HfZrSSe3 (C2/m)

The starting structure is that of HfSe2 (P-3m1), with 1/4 of the Se replaced by S and 1/2 of the Hf replaced by Zr in one ordered arrangement.

How was it computed?
Structure relaxed by r2SCAN+D3(BJ) in the program VASP. Also run on that structure: the hybrid HSEsol (VASP). Relaxed separately: rev-vdW-DF2 (VASP).

Computing times, on virtual CPUs of a shared Intel Xeon server
Method | k-points | One run
r2SCAN+D3(BJ) (VASP) | 8×5×8 | not given
r2SCAN+D3(BJ) (GPAW) | 8×5×8 | 53 min on 8 CPUs
rev-vdW-DF2 (VASP) | 8×5×8 | not given
r2SCAN (VASP) | 8×5×8 | not given
HSEsol (VASP) | 4×3×4 | not given
One run is the wall time to compute the 12-atom cell from scratch, at fixed geometry with those k-points, plus any analysis of its bands, orbitals and charges, which differs between methods.

The formation energy's elemental references include the S8 molecule.

Where are the atoms?
{"space_group": "C2/m (No. 12)", "abc_angstrom": [25.336, 3.732, 6.459], "angles": [90, 104.65, 90], "sites": [["S", "4i", 0.056, 0, 0.388], ["Se", "4i", 0.3152, 0, 0.6467], ["Se", "4i", 0.8147, 0, 0.149], ["Se", "4i", 0.4359, 0, 0.1022], ["Zr", "4i", 0.2495, 0, 0.2496], ["Hf", "2a", 0, 0, 0], ["Hf", "2d", 0, 0.5, 0.5]]}

Zr has 6 Se at 2.67 to 2.68 Å.

What does the calculation predict?
Method | Band gap (eV) | Formation energy (eV/atom) | Volume per atom (Å³) | Harmonic-mean hole mass (m_e)
r2SCAN+D3(BJ) | 0.61 | −1.647 | 24.62 | 0.28
HSEsol | 0.89 | n/a | n/a | n/a
rev-vdW-DF2 | 0.17 | −1.447 | 24.32 | n/a

In r2SCAN+D3(BJ) the gap is nearly direct; the valence edge is mainly Se p; the conduction edge is mainly Zr d.